Relaxed structures: Ag2SiTe3

In Ag2SiTe3, a fraction x of the Si atoms was replaced by Ge. Every composition used one cell of 12 atoms with 2 of these sites, and the atoms and the lattice relaxed.

Ag4SiGeTe6 (Cm), relaxed in HSE06 (VASP):
{"group": "Cm", "cell": {"a": 7.734, "b": 13.3, "c": 7.247, "beta": 90.22}, "sites": [["Ag", "4b", 0.1587, 0.1596, 0.5004], ["Ag", "4b", 0.3408, 0.3386, 0.0016], ["Ge", "2a", 0.1608, 0.5, 0.5274], ["Si", "2a", 0.3386, 0, 0.0269], ["Te", "2a", 0.1491, 0.5, 0.1522], ["Te", "2a", 0.344, 0, 0.6641], ["Te", "4b", 0.187, 0.1566, 0.1183], ["Te", "4b", 0.3173, 0.3385, 0.6191]]}

Ag4SiGeTe6 (Cm), relaxed in PBEsol (VASP):
{"group": "Cm", "cell": {"a": 7.597, "b": 13.1, "c": 7.198, "beta": 90.39}, "sites": [["Ag", "4b", 0.163, 0.1611, 0.5001], ["Ag", "4b", 0.3369, 0.3377, 0.0009], ["Ge", "2a", 0.1623, 0.5, 0.5258], ["Si", "2a", 0.3356, 0, 0.0256], ["Te", "2a", 0.1554, 0.5, 0.1468], ["Te", "2a", 0.3365, 0, 0.6606], ["Te", "4b", 0.1809, 0.1597, 0.1217], ["Te", "4b", 0.3242, 0.3358, 0.6226]]}

Ag4SiGeTe6 (Cm), relaxed in r2SCAN (VASP):
{"group": "Cm", "cell": {"a": 7.697, "b": 13.25, "c": 7.267, "beta": 90.37}, "sites": [["Ag", "4b", 0.1602, 0.1605, 0.4999], ["Ag", "4b", 0.3395, 0.3383, 0.0006], ["Ge", "2a", 0.1607, 0.5, 0.5267], ["Si", "2a", 0.3376, 0, 0.0264], ["Te", "2a", 0.1521, 0.5, 0.1501], ["Te", "2a", 0.3402, 0, 0.6636], ["Te", "4b", 0.1851, 0.1576, 0.12], ["Te", "4b", 0.3199, 0.3377, 0.6208]]}

Ag2GeTe3 (Cmc21), relaxed in HSE06 (VASP):
{"group": "Cmc2_1", "cell": {"a": 13.376, "b": 7.76, "c": 7.288}, "sites": [["Ag", "8b", 0.1613, 0.1602, 0.5012], ["Ge", "4a", 0, 0.3368, 0.0264], ["Te", "4a", 0, 0.3443, 0.6547], ["Te", "8b", 0.1607, 0.1819, 0.1206]]}
